Relaxed structures: SiO2

Biaxial strain was applied to SiO2 in the (110) plane. Positive strain is tensile. The atoms and the rest of the lattice relaxed, so that the only stress is the imposed one.

SiO2 (Fd-3m), -2% biaxial strain in the (110) plane, relaxed in PBE (VASP):
{"group": "Imma", "cell": {"a": 5.17, "b": 5.369, "c": 7.312}, "sites": [["O", "4b", 0, 0, 0.5], ["O", "4c", 0.25, 0.25, 0.25], ["Si", "4e", 0, 0.25, 0.3783]]}

SiO2 (Fd-3m), -1% biaxial strain in the (110) plane, relaxed in PBE (VASP):
{"group": "Imma", "cell": {"a": 5.223, "b": 5.322, "c": 7.387}, "sites": [["O", "4b", 0, 0, 0.5], ["O", "4c", 0.25, 0.25, 0.25], ["Si", "4e", 0, 0.25, 0.3766]]}

SiO2 (Fd-3m), +1% biaxial strain in the (110) plane, relaxed in PBE (VASP):
{"group": "Imma", "cell": {"a": 5.232, "b": 5.329, "c": 7.536}, "sites": [["O", "4b", 0, 0, 0.5], ["O", "4c", 0.25, 0.25, 0.25], ["Si", "4e", 0, 0.25, 0.3764]]}

SiO2 (Fd-3m), +2% biaxial strain in the (110) plane, relaxed in PBE (VASP):
{"group": "Imma", "cell": {"a": 5.191, "b": 5.382, "c": 7.611}, "sites": [["O", "4b", 0, 0, 0.5], ["O", "4c", 0.25, 0.25, 0.25], ["Si", "4e", 0, 0.25, 0.3778]]}

SiO2 (Fd-3m), +2% biaxial strain in the (110) plane, other dimensions held, relaxed in PBE (VASP):
{"group": "Imma", "cell": {"a": 5.276, "b": 5.382, "c": 7.611}, "sites": [["O", "4b", 0, 0, 0.5], ["O", "4c", 0.25, 0.25, 0.25], ["Si", "4e", 0, 0.25, 0.3765]]}
